Monoclinic Ba2Ag2Al2GaSn3 from first principles

Ba2Ag2Al2GaSn3 was modelled from BaAgInGa2 (Imm2) by replacing In by Al, then replacing 75% of the Ga by Sn in an ordered pattern.

Structure relaxed by r2SCAN in the program VASP. Relaxed separately: PBEsol (VASP) and the machine-learned potential SevenNet-l3i5.

Computing times, on virtual CPUs of a shared AMD EPYC server
Method | k-points | One run
r2SCAN (VASP) | 8×7×8 | not given
r2SCAN (GPAW) | 8×7×8 | 17 min on 8 CPUs
PBEsol (VASP) | 8×7×8 | not given
SevenNet-l3i5 | n/a | under 1 s on 1 CPU
One run is the wall time to compute the 10-atom cell from scratch, at fixed geometry with those k-points, plus any analysis of its bands, orbitals and charges, which differs between methods.

The density of states is a broadened average over interpolated bands, and can be 20% or more from the value at the Fermi level itself.

The crystal is monoclinic (C2). Its primitive cell in POSCAR format:
Ba2Ag2Al2GaSn3
1.0
4.7802 4.7018 0
4.786 -4.7075 0
-2.3901 -2.3509 -5.7894
Sn Ga Ag Al Ba
3 1 2 2 2
Direct
0.401 0.9903 0.7798
0.8788 0.5097 0.7798
0.9961 0.25 0.4922
0.4902 0.75 0.4805
0.1415 0.5079 0.2679
0.6264 0.9921 0.2679
0.9956 0.75 0.4913
0.4958 0.25 0.4915
0.0082 0.0011 0.0075
0.4993 0.4989 0.0075

Property | r2SCAN | PBEsol | SevenNet-l3i5
Formation energy (eV/atom) | −0.394 | −0.412 | −0.378
Volume per atom (Å³) | 26.06 | 25.16 | 26.71
Density of states within 0.4 eV of E_F (states/eV per atom) | 0.34 | 0.37 | n/a

It has no band gap in r2SCAN.

At 0 K, SevenNet-l3i5 finds it unstable, with imaginary vibration at the zone centre (down to 44i cm⁻¹). Its r2SCAN energy of mixing from BaAgAlGa2 and BaAgAlSn2 in the Imm2 structure is −9 meV/atom.